Relaxed structures: Ba5Ga5Sn

Biaxial strain was applied to Ba5Ga5Sn in the (0001) plane. Positive strain is tensile. The atoms and the rest of the lattice relaxed, so that the only stress is the imposed one.

Ba5Ga5Sn (P-6m2), relaxed in r2SCAN (VASP):
{"group": "P-6m2", "cell": {"a": 6.065, "c": 10.817}, "sites": [["Ba", "1e", "2/3", "1/3", 0], ["Ba", "2g", 0, 0, 0.3319], ["Ba", "2h", "1/3", "2/3", 0.205], ["Ga", "2i", "2/3", "1/3", 0.3356], ["Ga", "3k", 0.0408, 0.5204, 0.5], ["Sn", "1a", 0, 0, 0]]}

Ba5Ga5Sn (P-6m2), relaxed in PBEsol (GPAW):
{"group": "P-6m2", "cell": {"a": 5.99, "c": 10.688}, "sites": [["Ba", "1e", "2/3", "1/3", 0], ["Ba", "2g", 0, 0, 0.3313], ["Ba", "2h", "1/3", "2/3", 0.2034], ["Ga", "2i", "2/3", "1/3", 0.3265], ["Ga", "3k", 0.0338, 0.5169, 0.5], ["Sn", "1a", 0, 0, 0]]}

Ba5Ga5Sn (P-6m2), -2.4% biaxial strain in the (0001) plane, relaxed in r2SCAN (VASP):
{"group": "P-6m2", "cell": {"a": 5.922, "c": 11.022}, "sites": [["Ba", "1e", "2/3", "1/3", 0], ["Ba", "2g", 0, 0, 0.3313], ["Ba", "2h", "1/3", "2/3", 0.2037], ["Ga", "2i", "2/3", "1/3", 0.3289], ["Ga", "3k", 0.0296, 0.5148, 0.5], ["Sn", "1a", 0, 0, 0]]}

Ba5Ga5Sn (P-6m2), -2.4% biaxial strain in the (0001) plane, relaxed in PBEsol (GPAW):
{"group": "P-6m2", "cell": {"a": 5.846, "c": 10.892}, "sites": [["Ba", "1e", "2/3", "1/3", 0], ["Ba", "2g", 0, 0, 0.3306], ["Ba", "2h", "1/3", "2/3", 0.2021], ["Ga", "2i", "2/3", "1/3", 0.3213], ["Ga", "3k", 0.0246, 0.5123, 0.5], ["Sn", "1a", 0, 0, 0]]}

Ba5Ga5Sn (P-6m2), -1.2% biaxial strain in the (0001) plane, relaxed in r2SCAN (VASP):
{"group": "P-6m2", "cell": {"a": 5.995, "c": 10.896}, "sites": [["Ba", "1e", "2/3", "1/3", 0], ["Ba", "2g", 0, 0, 0.3317], ["Ba", "2h", "1/3", "2/3", 0.2048], ["Ga", "2i", "2/3", "1/3", 0.3332], ["Ga", "3k", 0.0372, 0.5186, 0.5], ["Sn", "1a", 0, 0, 0]]}

Ba5Ga5Sn (P-6m2), -1.2% biaxial strain in the (0001) plane, relaxed in PBEsol (GPAW):
{"group": "P-6m2", "cell": {"a": 5.918, "c": 10.791}, "sites": [["Ba", "1e", "2/3", "1/3", 0], ["Ba", "2g", 0, 0, 0.3309], ["Ba", "2h", "1/3", "2/3", 0.2028], ["Ga", "2i", "2/3", "1/3", 0.3233], ["Ga", "3k", 0.0286, 0.5143, 0.5], ["Sn", "1a", 0, 0, 0]]}

Ba5Ga5Sn (P-6m2), +1.2% biaxial strain in the (0001) plane, relaxed in r2SCAN (VASP):
{"group": "P-6m2", "cell": {"a": 6.141, "c": 10.748}, "sites": [["Ba", "1e", "2/3", "1/3", 0], ["Ba", "2g", 0, 0, 0.332], ["Ba", "2h", "1/3", "2/3", 0.205], ["Ga", "2i", "2/3", "1/3", 0.3373], ["Ga", "3k", 0.0435, 0.5218, 0.5], ["Sn", "1a", 0, 0, 0]]}

Ba5Ga5Sn (P-6m2), +1.2% biaxial strain in the (0001) plane, relaxed in PBEsol (GPAW):
{"group": "P-6m2", "cell": {"a": 6.062, "c": 10.614}, "sites": [["Ba", "1e", "2/3", "1/3", 0], ["Ba", "2g", 0, 0, 0.3316], ["Ba", "2h", "1/3", "2/3", 0.2036], ["Ga", "2i", "2/3", "1/3", 0.3292], ["Ga", "3k", 0.0375, 0.5187, 0.5], ["Sn", "1a", 0, 0, 0]]}

Ba5Ga5Sn (P-6m2), +2.4% biaxial strain in the (0001) plane, relaxed in r2SCAN (VASP):
{"group": "P-6m2", "cell": {"a": 6.214, "c": 10.66}, "sites": [["Ba", "1e", "2/3", "1/3", 0], ["Ba", "2g", 0, 0, 0.3322], ["Ba", "2h", "1/3", "2/3", 0.2049], ["Ga", "2i", "2/3", "1/3", 0.3414], ["Ga", "3k", 0.0484, 0.5242, 0.5], ["Sn", "1a", 0, 0, 0]]}

Ba5Ga5Sn (P-6m2), +2.4% biaxial strain in the (0001) plane, relaxed in PBEsol (GPAW):
{"group": "P-6m2", "cell": {"a": 6.134, "c": 10.553}, "sites": [["Ba", "1e", "2/3", "1/3", 0], ["Ba", "2g", 0, 0, 0.3317], ["Ba", "2h", "1/3", "2/3", 0.2032], ["Ga", "2i", "2/3", "1/3", 0.3311], ["Ga", "3k", 0.0402, 0.5201, 0.5], ["Sn", "1a", 0, 0, 0]]}

Ba5Ga5Sn (P-6m2), +2.4% biaxial strain in the (0001) plane, other dimensions held, relaxed in r2SCAN (VASP):
{"group": "P-6m2", "cell": {"a": 6.214, "c": 10.815}, "sites": [["Ba", "1e", "2/3", "1/3", 0], ["Ba", "2g", 0, 0, 0.3324], ["Ba", "2h", "1/3", "2/3", 0.2062], ["Ga", "2i", "2/3", "1/3", 0.3409], ["Ga", "3k", 0.0466, 0.5233, 0.5], ["Sn", "1a", 0, 0, 0]]}

Ba5Ga5Sn (P-6m2), +2.4% biaxial strain in the (0001) plane, other dimensions held, relaxed in PBEsol (GPAW):
{"group": "P-6m2", "cell": {"a": 6.134, "c": 10.688}, "sites": [["Ba", "1e", "2/3", "1/3", 0], ["Ba", "2g", 0, 0, 0.332], ["Ba", "2h", "1/3", "2/3", 0.2045], ["Ga", "2i", "2/3", "1/3", 0.3318], ["Ga", "3k", 0.0395, 0.5197, 0.5], ["Sn", "1a", 0, 0, 0]]}
